Relaxed structures: Sr4PbSe5

Films of Sr4PbSe5 with (100) faces were cut to different thicknesses. Each has the bulk's composition, and bare surfaces. Indices refer to the conventional cell of the ordered crystal (I4/m). On the cubic axes of the simpler crystal in which Sr and Pb aren't told apart, (100) is of the type {310}. The in-plane lattice was held at the bulk's, and all atoms relaxed.

Sr4PbSe5 (I4/m), relaxed in r2SCAN+rVV10:
{"group": "I4/m", "cell": {"a": 9.848, "c": 6.216}, "sites": [["Pb", "2a", 0, 0, 0], ["Se", "2b", 0, 0, 0.5], ["Se", "8h", 0.0999, 0.6997, 0], ["Sr", "8h", 0.1012, 0.7008, 0.5]]}

The (100) surface of Sr4PbSe5 (I4/m), 4.9 Å film, relaxed in HSE06:
10
Lattice="9.8953 0 0 0 6.2436 0 0 0 16.932" pbc="T T F"
Se 9.779 0 6.134
Sr 9.778 3.122 6.285
Sr 1.984 0 8.372
Se 2.024 3.122 8.35
Se 4.948 0 8.466
Pb 4.948 3.122 8.466
Sr 7.911 0 8.56
Se 7.871 3.122 8.582
Sr 0.117 3.122 10.647
Se 0.116 0 10.798

The (100) surface of Sr4PbSe5 (I4/m), 4.9 Å film, relaxed in PBEsol:
10
Lattice="9.7797 0 0 0 6.1709 0 0 0 16.932" pbc="T T F"
Se 9.491 0 6.178
Sr 9.487 3.085 6.323
Sr 1.955 0 8.23
Se 1.992 3.085 8.176
Se 4.89 0 8.466
Pb 4.89 3.085 8.466
Sr 7.825 0 8.702
Se 7.787 3.085 8.756
Sr 0.293 3.085 10.609
Se 0.289 0 10.754

The (100) surface of Sr4PbSe5 (I4/m), 4.9 Å film, relaxed in r2SCAN:
10
Lattice="9.9009 0 0 0 6.2491 0 0 0 16.932" pbc="T T F"
Se 9.643 0 6.155
Sr 9.641 3.125 6.3
Se 2.026 3.125 8.208
Sr 1.986 0 8.254
Se 4.95 0 8.466
Pb 4.95 3.125 8.466
Sr 7.915 0 8.678
Se 7.875 3.125 8.724
Sr 0.26 3.125 10.632
Se 0.258 0 10.777

The (100) surface of Sr4PbSe5 (I4/m), 4.9 Å film, relaxed in r2SCAN+rVV10:
10
Lattice="9.8497 0 0 0 6.2185 0 0 0 16.932" pbc="T T F"
Se 9.695 0 6.138
Sr 9.693 3.109 6.273
Sr 1.971 0 8.34
Se 2.005 3.109 8.312
Se 4.925 0 8.466
Pb 4.925 3.109 8.466
Sr 7.879 0 8.592
Se 7.845 3.109 8.62
Sr 0.156 3.109 10.659
Se 0.154 0 10.794

The (100) surface of Sr4PbSe5 (I4/m), 9.8 Å film, relaxed in HSE06:
20
Lattice="9.8953 0 0 0 6.2436 0 0 0 21.822" pbc="T T F"
Se 9.046 0 6.459
Sr 9.059 3.122 6.633
Sr 1.978 0 7.519
Se 2.012 3.122 7.501
Se 4.869 0 8.455
Pb 4.798 3.122 8.596
Sr 7.827 0 9.303
Se 7.905 3.122 9.427
Se 0.956 0 10.483
Sr 0.963 3.122 10.45
Se 3.992 3.122 11.339
Sr 3.984 0 11.372
Se 6.938 0 12.395
Sr 7.016 3.122 12.519
Pb 0.15 0 13.226
Se 0.078 3.122 13.367
Se 2.936 0 14.321
Sr 2.97 3.122 14.303
Sr 5.784 0 15.189
Se 5.797 3.122 15.363

The (100) surface of Sr4PbSe5 (I4/m), 9.8 Å film, relaxed in PBEsol:
20
Lattice="9.7797 0 0 0 6.1709 0 0 0 21.822" pbc="T T F"
Se 8.924 0 6.512
Sr 8.935 3.085 6.675
Sr 1.955 0 7.544
Se 1.978 3.085 7.528
Se 4.822 0 8.478
Pb 4.752 3.085 8.629
Sr 7.743 0 9.329
Se 7.809 3.085 9.451
Se 0.952 0 10.461
Sr 0.957 3.085 10.453
Sr 3.933 0 11.369
Se 3.937 3.085 11.361
Se 6.861 0 12.371
Sr 6.927 3.085 12.493
Pb 0.138 0 13.193
Se 0.068 3.085 13.344
Se 2.912 0 14.294
Sr 2.935 3.085 14.278
Sr 5.735 0 15.147
Se 5.746 3.085 15.31

The (100) surface of Sr4PbSe5 (I4/m), 9.8 Å film, relaxed in r2SCAN:
20
Lattice="9.9009 0 0 0 6.2491 0 0 0 21.822" pbc="T T F"
Se 9.042 0 6.463
Sr 9.051 3.125 6.627
Sr 1.978 0 7.513
Se 2.006 3.125 7.499
Se 4.874 0 8.453
Pb 4.801 3.125 8.594
Sr 7.831 0 9.308
Se 7.912 3.125 9.432
Sr 0.964 3.125 10.45
Se 0.958 0 10.478
Se 3.992 3.125 11.344
Sr 3.986 0 11.372
Se 6.939 0 12.39
Sr 7.02 3.125 12.514
Pb 0.15 0 13.228
Se 0.077 3.125 13.369
Se 2.945 0 14.323
Sr 2.973 3.125 14.309
Sr 5.8 0 15.195
Se 5.809 3.125 15.359

The (100) surface of Sr4PbSe5 (I4/m), 9.8 Å film, relaxed in r2SCAN+rVV10:
20
Lattice="9.8497 0 0 0 6.2185 0 0 0 21.822" pbc="T T F"
Se 8.979 0 6.479
Sr 8.986 3.109 6.638
Sr 1.964 0 7.52
Se 1.988 3.109 7.512
Se 4.852 0 8.459
Pb 4.782 3.109 8.6
Sr 7.793 0 9.322
Se 7.868 3.109 9.445
Se 0.953 0 10.476
Sr 0.961 3.109 10.452
Se 3.972 3.109 11.346
Sr 3.964 0 11.37
Se 6.906 0 12.377
Sr 6.981 3.109 12.5
Pb 0.142 0 13.222
Se 0.073 3.109 13.363
Se 2.937 0 14.31
Sr 2.961 3.109 14.302
Sr 5.788 0 15.184
Se 5.795 3.109 15.343

The (100) surface of Sr4PbSe5 (I4/m), 14.7 Å film, relaxed in HSE06:
30
Lattice="9.8953 0 0 0 6.2436 0 0 0 26.7121" pbc="T T F"
Se 9.066 0 6.386
Sr 9.093 3.122 6.556
Sr 1.987 0 7.514
Se 2.033 3.122 7.471
Se 4.877 0 8.476
Pb 4.776 3.122 8.596
Sr 7.868 0 9.243
Se 7.926 3.122 9.351
Se 0.97 0 10.42
Sr 0.976 3.122 10.406
Sr 3.941 0 11.391
Se 3.97 3.122 11.377
Se 6.937 0 12.336
Sr 6.978 3.122 12.301
Pb 0 0 13.356
Se 0 3.122 13.356
Se 2.958 0 14.376
Sr 2.917 3.122 14.411
Sr 5.954 0 15.321
Se 5.925 3.122 15.335
Se 8.925 0 16.292
Sr 8.919 3.122 16.306
Se 1.969 3.122 17.361
Sr 2.027 0 17.469
Pb 5.119 3.122 18.116
Se 5.018 0 18.236
Sr 7.908 0 19.198
Se 7.862 3.122 19.241
Sr 0.802 3.122 20.156
Se 0.829 0 20.326

The (100) surface of Sr4PbSe5 (I4/m), 14.7 Å film, relaxed in PBEsol:
30
Lattice="9.7797 0 0 0 6.1709 0 0 0 26.7121" pbc="T T F"
Se 8.942 0 6.471
Sr 8.966 3.085 6.626
Se 1.995 3.085 7.525
Sr 1.962 0 7.568
Se 4.826 0 8.524
Pb 4.731 3.085 8.657
Sr 7.78 0 9.301
Se 7.827 3.085 9.402
Se 0.963 0 10.445
Sr 0.968 3.085 10.436
Sr 3.894 0 11.413
Se 3.915 3.085 11.42
Se 6.853 0 12.343
Sr 6.893 3.085 12.317
Pb 0 0 13.356
Se 0 3.085 13.356
Se 2.927 0 14.369
Sr 2.887 3.085 14.395
Sr 5.885 0 15.299
Se 5.864 3.085 15.292
Se 8.817 0 16.267
Sr 8.812 3.085 16.276
Se 1.952 3.085 17.311
Sr 2 0 17.411
Pb 5.049 3.085 18.056
Se 4.953 0 18.188
Sr 7.818 0 19.144
Se 7.785 3.085 19.187
Sr 0.814 3.085 20.087
Se 0.838 0 20.241

The (100) surface of Sr4PbSe5 (I4/m), 14.7 Å film, relaxed in r2SCAN:
30
Lattice="9.9009 0 0 0 6.2491 0 0 0 26.7121" pbc="T T F"
Se 9.061 0 6.391
Sr 9.084 3.125 6.551
Sr 1.987 0 7.504
Se 2.026 3.125 7.466
Se 4.882 0 8.472
Pb 4.778 3.125 8.592
Sr 7.872 0 9.249
Se 7.932 3.125 9.358
Se 0.973 0 10.414
Sr 0.976 3.125 10.405
Sr 3.943 0 11.389
Se 3.969 3.125 11.38
Se 6.936 0 12.336
Sr 6.98 3.125 12.305
Pb 0 0 13.356
Se 0 3.125 13.356
Se 2.965 0 14.376
Sr 2.921 3.125 14.407
Sr 5.958 0 15.323
Se 5.931 3.125 15.332
Se 8.928 0 16.298
Sr 8.925 3.125 16.307
Se 1.969 3.125 17.354
Sr 2.029 0 17.463
Pb 5.123 3.125 18.12
Se 5.019 0 18.24
Sr 7.914 0 19.208
Se 7.875 3.125 19.246
Sr 0.817 3.125 20.161
Se 0.839 0 20.321

The (100) surface of Sr4PbSe5 (I4/m), 14.7 Å film, relaxed in r2SCAN+rVV10:
30
Lattice="9.8497 0 0 0 6.2185 0 0 0 26.7121" pbc="T T F"
Se 8.995 0 6.424
Sr 9.015 3.109 6.577
Sr 1.973 0 7.521
Se 2.007 3.109 7.489
Se 4.859 0 8.488
Pb 4.76 3.109 8.609
Sr 7.831 0 9.28
Se 7.884 3.109 9.386
Se 0.967 0 10.426
Sr 0.97 3.109 10.417
Sr 3.921 0 11.396
Se 3.948 3.109 11.39
Se 6.899 0 12.343
Sr 6.94 3.109 12.318
Pb 0 0 13.356
Se 0 3.109 13.356
Se 2.951 0 14.369
Sr 2.91 3.109 14.394
Sr 5.928 0 15.316
Se 5.902 3.109 15.322
Se 8.883 0 16.286
Sr 8.879 3.109 16.295
Se 1.965 3.109 17.326
Sr 2.019 0 17.432
Pb 5.09 3.109 18.103
Se 4.991 0 18.224
Sr 7.877 0 19.191
Se 7.843 3.109 19.223
Sr 0.835 3.109 20.135
Se 0.855 0 20.288

The (100) surface of Sr4PbSe5 (I4/m), 19.6 Å film, relaxed in HSE06:
40
Lattice="9.8953 0 0 0 6.2436 0 0 0 31.6021" pbc="T T F"
Se 9.065 0 6.36
Sr 9.088 3.122 6.533
Sr 1.98 0 7.491
Se 2.025 3.122 7.452
Se 4.877 0 8.429
Pb 4.78 3.122 8.552
Sr 7.864 0 9.214
Se 7.925 3.122 9.326
Se 0.964 0 10.412
Sr 0.969 3.122 10.391
Sr 3.955 0 11.34
Se 3.973 3.122 11.322
Se 6.949 0 12.305
Sr 6.977 3.122 12.302
Pb 9.873 0 13.307
Se 0.009 3.122 13.348
Se 2.98 0 14.314
Sr 2.964 3.122 14.358
Sr 5.968 0 15.288
Se 5.944 3.122 15.266
Se 8.899 0 16.336
Sr 8.875 3.122 16.314
Sr 1.983 0 17.244
Se 1.967 3.122 17.288
Se 4.938 0 18.254
Pb 4.97 3.122 18.295
Sr 7.866 0 19.3
Se 7.894 3.122 19.298
Se 0.975 0 20.28
Sr 0.992 3.122 20.262
Sr 3.979 0 21.211
Se 3.983 3.122 21.19
Se 6.918 0 22.276
Sr 6.979 3.122 22.389
Pb 0.167 0 23.051
Se 0.07 3.122 23.173
Se 2.923 0 24.15
Sr 2.968 3.122 24.111
Sr 5.755 0 25.069
Se 5.778 3.122 25.242

The (100) surface of Sr4PbSe5 (I4/m), 19.6 Å film, relaxed in PBEsol:
40
Lattice="9.7797 0 0 0 6.1709 0 0 0 31.6021" pbc="T T F"
Se 8.941 0 6.476
Sr 8.962 3.085 6.634
Se 1.988 3.085 7.539
Sr 1.955 0 7.576
Se 4.83 0 8.504
Pb 4.736 3.085 8.643
Sr 7.778 0 9.303
Se 7.826 3.085 9.409
Se 0.958 0 10.465
Sr 0.961 3.085 10.451
Sr 3.908 0 11.388
Se 3.919 3.085 11.397
Se 6.859 0 12.343
Sr 6.892 3.085 12.346
Pb 9.761 0 13.347
Se 0.007 3.085 13.379
Se 2.946 0 14.333
Sr 2.928 3.085 14.373
Sr 5.896 0 15.292
Se 5.876 3.085 15.275
Se 8.794 0 16.328
Sr 8.773 3.085 16.31
Sr 1.962 0 17.23
Se 1.944 3.085 17.269
Se 4.883 0 18.223
Pb 4.909 3.085 18.255
Sr 7.778 0 19.256
Se 7.81 3.085 19.259
Se 0.97 0 20.205
Sr 0.982 3.085 20.214
Se 3.932 3.085 21.138
Sr 3.929 0 21.151
Se 6.844 0 22.193
Sr 6.892 3.085 22.3
Pb 0.154 0 22.959
Se 0.059 3.085 23.098
Sr 2.935 3.085 24.026
Se 2.902 0 24.063
Sr 5.708 0 24.968
Se 5.728 3.085 25.126

The (100) surface of Sr4PbSe5 (I4/m), 19.6 Å film, relaxed in r2SCAN:
40
Lattice="9.9009 0 0 0 6.2491 0 0 0 31.6021" pbc="T T F"
Se 9.063 0 6.363
Sr 9.083 3.125 6.526
Se 2.02 3.125 7.447
Sr 1.983 0 7.482
Se 4.884 0 8.425
Pb 4.784 3.125 8.547
Sr 7.869 0 9.218
Se 7.933 3.125 9.33
Se 0.969 0 10.404
Sr 0.971 3.125 10.388
Sr 3.958 0 11.339
Se 3.975 3.125 11.324
Se 6.949 0 12.303
Sr 6.981 3.125 12.301
Pb 9.88 0 13.306
Se 0.01 3.125 13.346
Se 2.985 0 14.316
Sr 2.967 3.125 14.355
Sr 5.97 0 15.289
Se 5.949 3.125 15.263
Se 8.902 0 16.339
Sr 8.881 3.125 16.313
Sr 1.983 0 17.247
Se 1.966 3.125 17.287
Se 4.94 0 18.256
Pb 4.972 3.125 18.296
Sr 7.87 0 19.301
Se 7.903 3.125 19.299
Se 0.976 0 20.278
Sr 0.992 3.125 20.263
Sr 3.98 0 21.214
Se 3.981 3.125 21.198
Se 6.918 0 22.272
Sr 6.982 3.125 22.385
Pb 0.166 0 23.055
Se 0.067 3.125 23.177
Sr 2.968 3.125 24.12
Se 2.93 0 24.155
Sr 5.769 0 25.076
Se 5.788 3.125 25.239

The (100) surface of Sr4PbSe5 (I4/m), 19.6 Å film, relaxed in r2SCAN+rVV10:
40
Lattice="9.8497 0 0 0 6.2185 0 0 0 31.6021" pbc="T T F"
Se 8.996 0 6.409
Sr 9.013 3.109 6.564
Sr 1.968 0 7.511
Se 2.001 3.109 7.482
Se 4.861 0 8.456
Pb 4.765 3.109 8.579
Sr 7.829 0 9.262
Se 7.885 3.109 9.371
Se 0.963 0 10.428
Sr 0.965 3.109 10.413
Sr 3.935 0 11.359
Se 3.952 3.109 11.35
Se 6.909 0 12.323
Sr 6.941 3.109 12.323
Pb 9.83 0 13.324
Se 0.009 3.109 13.36
Se 2.967 0 14.323
Sr 2.951 3.109 14.359
Sr 5.937 0 15.292
Se 5.917 3.109 15.27
Se 8.857 0 16.332
Sr 8.837 3.109 16.311
Sr 1.974 0 17.243
Se 1.958 3.109 17.279
Se 4.916 0 18.242
Pb 4.945 3.109 18.278
Sr 7.833 0 19.279
Se 7.866 3.109 19.279
Sr 0.99 3.109 20.243
Se 0.973 0 20.252
Sr 3.96 0 21.189
Se 3.962 3.109 21.174
Se 6.889 0 22.231
Sr 6.945 3.109 22.341
Pb 0.159 0 23.023
Se 0.064 3.109 23.146
Se 2.924 0 24.12
Sr 2.957 3.109 24.091
Sr 5.761 0 25.038
Se 5.779 3.109 25.193
